Crystal record: Ag2CdSiS4 (I-42m)

The starting structure is a calculated one, made by putting other elements into a structure from the Materials Project or the Crystallography Open Database and relaxing it with the learned potential PET-OMat.

Our DFT code relaxed the cell in r2SCAN, with our DFT code's soft PAW datasets, plane waves to 500 eV, Gaussian smearing of 0.02 eV. A copy was also relaxed with the hybrid HSE06 (our DFT code) and PBEsol (our DFT code).

Computing times, on virtual CPUs of a shared AMD EPYC server
Method | k-points | One run
r2SCAN (our DFT code) | 6×6×6 | 72 s on 1 CPU
r2SCAN (VASP) | 6×6×6 | not given
PBEsol (our DFT code) | 6×6×6 | 33 s on 1 CPU
r2SCAN+SOC (our DFT code) | 6×6×6 | 2 min on 1 CPU
SCAN+rVV10 (VASP) | 6×6×6 | not given
HSE06 (our DFT code) | 6×6×6 | 76 s on 4 CPUs
HSE12 (our DFT code) | 4×4×4 | 57 s on 2 CPUs
One run is the wall time to compute the 8-atom cell from scratch, at fixed geometry with those k-points, plus any analysis of its bands, orbitals and charges, which differs between methods.

The formation energy's elemental references include the S8 molecule.

The crystal is tetragonal, I-42m (No. 121), with a = 5.549 Å, c = 11.575 Å. Its sites are Si 2b (0, 0, 1/2); S 8i (0.283, 0.283, 0.1116); Ag 4d (0, 1/2, 1/4); Cd 2a (0, 0, 0). Cd has 4 S at 2.57 Å; Si has 4 S at 2.14 Å; Ag has 4 S at 2.55 Å.

Property | Method and value
Band gap (eV) | r2SCAN gives 1.41, HSE06 gives 2.09, PBEsol gives 0.94
Formation energy (eV/atom) | r2SCAN gives −0.581, HSE06 gives −0.569, PBEsol gives −0.466
Volume per atom (Å³) | r2SCAN gives 22.28, HSE06 gives 22.50, PBEsol gives 21.55
Bulk modulus (GPa) | PBEsol gives 69
Harmonic-mean electron mass (m_e) | r2SCAN gives 0.214, PBEsol gives 0.172
Harmonic-mean hole mass (m_e) | r2SCAN gives 0.97, PBEsol gives 0.88

In r2SCAN the gap is indirect; the valence edge is mainly S p and Ag d; the conduction edge is mainly S s, Ag s and Cd s.

At 0 K, PBEsol finds no imaginary vibration at the zone centre.